Tetragonal LiNiBr4 from first principles

This crystal was built from LiFeCl4 (I-4) by replacing Cl by Br, then replacing Fe by Ni.

Method
Our DFT code relaxed the cell in HSE06, with our DFT code's soft PAW datasets, plane waves to 420 eV, Gaussian smearing of 0.02 eV. That geometry also served for PBEsol+SOC (VASP). A copy was also relaxed with r2SCAN (our DFT code).

Computing times, on virtual CPUs of a shared AMD EPYC server
Method | k-points | One run
HSE06 (our DFT code) | 6×6×6 | 76 s on 6 CPUs
r2SCAN (our DFT code) | 6×6×6 | 80 s on 1 CPU
PBEsol+SOC (VASP) | 6×6×6 | not given
r2SCAN+rVV10 (our DFT code) | 6×6×6 | 61 s on 4 CPUs
SCAN+rVV10 (VASP) | 6×6×6 | not given
r2SCAN0 (our DFT code) | 3×3×3 | 2.1 min on 1 CPU
One run is the wall time to compute the 6-atom cell from scratch, at fixed geometry with those k-points, plus any analysis of its bands, orbitals and charges, which differs between methods. Semilocal runs correct the energies, forces and stresses of r2SCAN0 (our DFT code) for a coarse k-mesh, and a single run's time leaves them out.

The formation energy's elemental references include the Br2 molecule. Bulk LiNiBr4 was computed with parallel spins. At its relaxed geometry under PBEsol, the lower of two antiparallel starts ends about 20 meV per magnetic atom lower, so the moment, gap and stability given are not the ground state's.

Properties
Property | HSE06 | r2SCAN | PBEsol+SOC
Band gap (eV) | 2.09 | 0.88 | 0.42
Formation energy (eV/atom) | −0.907 | −0.923 | n/a
Spin moment per atom (μB) | 0.50 | 0.50 | 0.49
Volume per atom (Å³) | 33.35 | 30.53 | n/a

r2SCAN0 typically makes a semiconductor's gap 0.7 eV too wide. The hybrid r2SCAN0 in our DFT code disagrees on the band gap, giving 3.06 eV. The machine-learned potential SevenNet-0 has no result, as it relaxes the crystal to another structure. PBEsol+DMFT in the program w2dynamics has no result, as its Monte Carlo chains stayed in different states.

Stability
At 0 K, HSE06 finds no imaginary vibration at the zone centre.

Structure
The crystal is tetragonal (I-4). Its primitive cell in extended XYZ format, in Å:
6
Lattice="-3.1041 3.1041 5.1922 3.1041 -3.1041 5.1922 3.1041 3.1041 -5.1922" pbc="T T T"
Li 0 0 0
Br -1.351 1.765 6.492
Br 1.765 1.351 3.892
Br 4.456 1.339 1.3
Br 1.339 1.753 -1.3
Ni 3.104 0 2.596